Relaxed structures: LaMgSi

Films of LaMgSi with (110) faces were cut to different thicknesses. Each has the bulk's composition, and bare surfaces. Indices refer to the conventional cell of the ordered crystal (I41md). The in-plane lattice was held at the bulk's, and all atoms relaxed.

The (110) surface of LaMgSi (I41md), 4.6 Å film, relaxed in LDA (VASP):
9
Lattice="6.1313 0 0 -3.0657 7.6983 0 0 0 16.0657" pbc="T T F"
La 1.266 1.824 6.603
Si 4.739 0.673 6.698
Mg 4.237 3.252 6.685
Si 0 4.385 8.033
La 3.066 6.027 8.033
Mg 0 6.958 8.033
Si 1.393 0.673 9.367
Mg 1.894 3.252 9.38
La 4.865 1.824 9.462

The (110) surface of LaMgSi (I41md), 6.1 Å film, relaxed in LDA (VASP):
12
Lattice="6.1313 0 0 -3.0657 7.6983 0 0 0 17.5985" pbc="T T F"
Mg 4.502 3.326 6.479
Si 4.932 0.708 6.719
La 1.394 1.977 6.804
Mg -0.07 6.87 7.468
La 2.947 5.868 8.139
Si 0.091 4.346 8.225
Si 1.624 0.497 9.374
La 4.48 2.019 9.459
Mg 1.463 3.021 10.131
La -0.139 5.826 10.795
Si 3.399 4.557 10.879
Mg 2.969 7.175 11.119

The (110) surface of LaMgSi (I41md), 7.7 Å film, relaxed in LDA (VASP):
15
Lattice="6.1313 0 0 -3.0657 7.6983 0 0 0 19.1313" pbc="T T F"
Si 4.828 0.643 6.657
La 1.211 1.916 6.694
Mg 4.252 3.2 6.677
Mg -0.08 7.001 7.716
Si -0.112 4.453 8.079
La 2.989 5.911 8.235
Si 1.533 0.615 9.566
La 4.599 1.873 9.566
Mg 1.533 3.227 9.566
La 0.077 5.911 10.896
Si 3.177 4.453 11.052
Mg 3.145 7.001 11.416
La 1.854 1.916 12.438
Si 4.369 0.643 12.475
Mg -1.187 3.2 12.455
